Relaxed structures: PtI2Br

In PtI2Br, a fraction x of the I atoms was replaced by Cl. Every composition used one cell of 16 atoms with 8 of these sites, and the atoms and the lattice relaxed.

Pt2I3Br2Cl (P1), relaxed in PBEsol (GPAW):
16
Lattice="3.3433 -5.8194 -0.0095 3.174 5.716 0.0109 -2.3386 0.0618 12.607" pbc="T T T"
Br 0.695 1.151 1.54
I 3.689 2.921 1.52
I 3.753 -0.888 1.722
Pt 2.601 1.113 3.138
Cl 1.526 -0.509 4.437
Br 4.535 1.21 4.689
I 1.581 3.105 4.778
Pt 3.671 2.81 6.334
I 2.644 -3.058 7.839
Br -0.363 -1.273 7.933
I 2.629 0.717 8.011
Pt 1.541 -1.219 9.501
I 0.256 0.643 10.902
Br 3.47 -1.195 11.057
Cl 0.709 -2.989 11.184
Pt 2.582 -2.894 12.585

PtIBrCl (C2), relaxed in PBEsol (GPAW):
{"group": "C2", "cell": {"a": 6.351, "b": 11.299, "c": 12.619, "beta": 100.96}, "sites": [["Br", "4c", 0.1468, 0.1025, 0.3746], ["Br", "4c", 0.1517, 0.8966, 0.8742], ["Cl", "4c", 0.0901, 0.2444, 0.8664], ["Cl", "4c", 0.1213, 0.4427, 0.3954], ["I", "4c", 0.1188, 0.7589, 0.3738], ["I", "4c", 0.1389, 0.5615, 0.8847], ["Pt", "2a", 0, 0.3943, 0], ["Pt", "2b", 0, 0.5917, 0.5], ["Pt", "4c", 0.245, 0.2503, 0.2483]]}

Pt2IBr2Cl3 (Cc), relaxed in PBEsol (GPAW):
{"group": "Cc", "cell": {"a": 6.259, "b": 11.257, "c": 12.289, "beta": 102.1}, "sites": [["Br", "4a", 0.1384, 0.0879, 0.6205], ["Br", "4a", 0.3594, 0.389, 0.3772], ["Cl", "4a", 0.0896, 0.2662, 0.1228], ["Cl", "4a", 0.3726, 0.0414, 0.3627], ["Cl", "4a", 0.4197, 0.2668, 0.8783], ["I", "4a", 0.1231, 0.4162, 0.6377], ["Pt", "4a", 0.2516, 0.2393, 0.4998], ["Pt", "4a", 0.4956, 0.0954, 0.7511]]}

PtBrCl2 (C2/c), relaxed in r2SCAN (VASP):
{"group": "C2/c", "cell": {"a": 6.284, "b": 10.844, "c": 12.07, "beta": 101.86}, "sites": [["Br", "8f", 0.1368, 0.0925, 0.1217], ["Cl", "8f", 0.0866, 0.2551, 0.6229], ["Cl", "8f", 0.114, 0.4354, 0.1396], ["Pt", "4c", 0.25, 0.25, 0], ["Pt", "4e", 0, 0.4133, 0.75]]}

PtBrCl2 (C2/c), relaxed in PBEsol (GPAW):
{"group": "C2/c", "cell": {"a": 6.141, "b": 10.638, "c": 11.907, "beta": 100.87}, "sites": [["Br", "8f", 0.1336, 0.0868, 0.6211], ["Cl", "8f", 0.0905, 0.2576, 0.1215], ["Cl", "8f", 0.1186, 0.4278, 0.6373], ["Pt", "4d", 0.25, 0.25, 0.5], ["Pt", "4e", 0, 0.4178, 0.25]]}
